Relaxed structures: In4NPBi2

Hydrostatic pressure was applied to In4NPBi2. The atoms and the lattice relaxed at each pressure.

In4NPBi2 (P3m1), unstable to distortion according to a learned potential, relaxed in PBEsol (Quantum ESPRESSO):
{"group": "P3m1", "cell": {"a": 3.672, "c": 17.743}, "sites": [["Bi", "1a", 0, 0, 0.6239], ["Bi", "1b", "1/3", "2/3", 0.9603], ["In", "1a", 0, 0, 0.0861], ["In", "1a", 0, 0, 0.4598], ["In", "1b", "1/3", "2/3", 0.2457], ["In", "1b", "1/3", "2/3", 0.7775], ["N", "1a", 0, 0, 0.2079], ["P", "1b", "1/3", "2/3", 0.3887]]}

In4NPBi2 (P3m1), at 2 GPa, relaxed in PBEsol (Quantum ESPRESSO):
{"group": "P3m1", "cell": {"a": 3.496, "c": 18.362}, "sites": [["Bi", "1a", 0, 0, 0.6271], ["Bi", "1b", "1/3", "2/3", 0.9457], ["In", "1a", 0, 0, 0.0885], ["In", "1a", 0, 0, 0.4676], ["In", "1b", "1/3", "2/3", 0.2476], ["In", "1b", "1/3", "2/3", 0.7783], ["N", "1a", 0, 0, 0.2084], ["P", "1b", "1/3", "2/3", 0.3868]]}

In4NPBi2 (P3m1), at 4 GPa, relaxed in PBEsol (Quantum ESPRESSO):
{"group": "P3m1", "cell": {"a": 3.442, "c": 18.317}, "sites": [["Bi", "1a", 0, 0, 0.6292], ["Bi", "1b", "1/3", "2/3", 0.9443], ["In", "1a", 0, 0, 0.0874], ["In", "1a", 0, 0, 0.4699], ["In", "1b", "1/3", "2/3", 0.2474], ["In", "1b", "1/3", "2/3", 0.7792], ["N", "1a", 0, 0, 0.2068], ["P", "1b", "1/3", "2/3", 0.3859]]}

In4NPBi2 (P3m1), at 8 GPa, relaxed in PBEsol (Quantum ESPRESSO):
{"group": "P3m1", "cell": {"a": 3.354, "c": 18.246}, "sites": [["Bi", "1a", 0, 0, 0.6328], ["Bi", "1b", "1/3", "2/3", 0.9423], ["In", "1a", 0, 0, 0.0855], ["In", "1a", 0, 0, 0.4736], ["In", "1b", "1/3", "2/3", 0.2472], ["In", "1b", "1/3", "2/3", 0.7805], ["N", "1a", 0, 0, 0.2038], ["P", "1b", "1/3", "2/3", 0.3843]]}

In4NPBi2 (P3m1), at 8 GPa, relaxed in r2SCAN (VASP):
{"group": "P3m1", "cell": {"a": 3.42, "c": 18.127}, "sites": [["Bi", "1a", 0, 0, 0.6276], ["Bi", "1b", "1/3", "2/3", 0.9435], ["In", "1a", 0, 0, 0.0878], ["In", "1a", 0, 0, 0.4691], ["In", "1b", "1/3", "2/3", 0.2487], ["In", "1b", "1/3", "2/3", 0.7791], ["N", "1a", 0, 0, 0.2075], ["P", "1b", "1/3", "2/3", 0.3868]]}
